Computed properties of CdZn4O5 (C2/m)

This crystal was built from MgZn4O5 (C2/m; itself made from ZnO by substitution) by replacing Mg by Cd.

Method
Our DFT code relaxed the cell in HSE06, with our DFT code's soft PAW datasets, plane waves to 420 eV, Gaussian smearing of 0.02 eV. A copy was also relaxed with r2SCAN (our DFT code) and the machine-learned potential MACE-MPA-0.

Computing times, on virtual CPUs of a shared AMD EPYC server
Method | k-points | One run
HSE06 (our DFT code) | 8×8×8 | 59 s on 8 CPUs
r2SCAN (our DFT code) | 8×8×8 | 1.9 min on 1 CPU
r2SCAN+D3(BJ) (our DFT code) | 8×8×8 | 96 s on 2 CPUs
SCAN+rVV10 (VASP) | 8×8×8 | not given
DD-RSH-CAM (our DFT code) | 5×5×5 | 68 s on 2 CPUs
MACE-MPA-0 | n/a | under 1 s on 1 CPU
One run is the wall time to compute the 10-atom cell from scratch, at fixed geometry with those k-points, plus any analysis of its bands, orbitals and charges, which differs between methods. One run of DD-RSH-CAM (our DFT code) leaves out the run for its permittivity.

Structure
The crystal is monoclinic (C2/m). Its primitive cell in extended XYZ format, in Å:
10
Lattice="0 -3.072 0 -5.1137 1.536 -0.001 -1.396 1.536 -6.6449" pbc="T T T"
O -1.739 0 -4.098
O 0 0 0
O -4.771 0 -2.548
O -4.209 1.536 -5.395
O -2.301 -1.536 -1.251
Cd -3.255 1.536 -3.323
Zn -0.921 0 -1.935
Zn -5.589 0 -4.711
Zn -3.738 0 -0.629
Zn -2.772 0 -6.017

Properties
Property | HSE06 | r2SCAN | MACE-MPA-0
Band gap (eV) | 2.12 | 1.07 | n/a
Formation energy (eV/atom) | −1.302 | −1.441 | −1.347
Volume per atom (Å³) | 10.44 | 10.40 | 10.86
Bulk modulus (GPa) | n/a | n/a | 155
Harmonic-mean electron mass (m_e) | n/a | 0.194 | n/a
Shear modulus (GPa) | n/a | n/a | 52

In HSE06 the gap is indirect. The hybrid DD-RSH-CAM in our DFT code disagrees on the band gap, giving 3.23 eV. Local-orbital WC in the program GPAW disagrees on the band gap, giving 0.37 eV.

Stability
At 0 K, PBEsol in our DFT code finds no imaginary vibration at the zone centre.